Monoclinic Ti3ZrRu4 from first principles

Ti3ZrRu4 was modelled from Hf3ZrRu4 (Pmmm) by rearranging the Zr and Hf atoms into a pattern of space group C2/m, then replacing Hf by Ti.

Method
The geometry is from r2SCAN (our DFT code, 500 eV cutoff) under symmetry constraints. Single-point runs followed with the hybrid HSE06 (our DFT code). Values from PBEsol (our DFT code) follow a separate relaxation.

Computing times, on virtual CPUs of a shared AMD EPYC server
Method | k-points | One run
r2SCAN (our DFT code) | 6×6×6 | 91 s on 2 CPUs
r2SCAN (VASP) | 6×6×6 | not given
PBEsol (our DFT code) | 6×6×6 | 2.6 min on 1 CPU
HSE06 (our DFT code) | 6×6×6 | 66 s on 16 CPUs
HSEsol (our DFT code) | 6×6×6 | 70 s on 16 CPUs
One run is the wall time to compute the 16-atom cell from scratch, at fixed geometry with those k-points, plus any analysis of its bands, orbitals and charges, which differs between methods.

HSE06 tends to make a metal's bands too wide and its moments too large, so a GGA is often nearer to measurement. The density of states is a broadened average over interpolated bands, and can be 20% or more from the value at the Fermi level itself.

Structure
The crystal is monoclinic (C2/m). Its primitive cell in extended XYZ format, in Å:
16
Lattice="-3.119 4.4146 -0.0015 -3.119 -4.4146 0.0015 3.119 -0.0058 8.8088" pbc="T T T"
Zr 0 -0.021 4.431
Zr -3.119 -2.191 2.177
Ti -3.119 0.017 4.439
Ti 0 4.39 8.78
Ti 0 0.014 8.776
Ti -3.119 2.186 2.167
Ti 0 2.221 6.633
Ti 0 -2.232 6.64
Ru -1.536 2.203 8.764
Ru 1.536 2.203 8.764
Ru -1.542 -2.217 4.451
Ru -1.577 2.197 4.449
Ru -4.661 0.006 2.156
Ru -1.577 0.006 2.156
Ru 1.583 -0.006 6.651
Ru -1.583 -0.006 6.651

Properties
Property | r2SCAN | HSE06 | PBEsol
Formation energy (eV/atom) | −0.784 | n/a | −0.695
Volume per atom (Å³) | 15.16 | n/a | 14.84
Bulk modulus (GPa) | n/a | n/a | 221
Density of states within 0.4 eV of E_F (states/eV per atom) | 0.28 | 0.18 | 0.33
Shear modulus (GPa) | n/a | n/a | 103

It has no band gap in r2SCAN, and the states at the Fermi level are mainly Ti d and Ru d. It has none in HSE06 or HSEsol either.

Stability
At 0 K, PBEsol finds no imaginary vibration at the zone centre.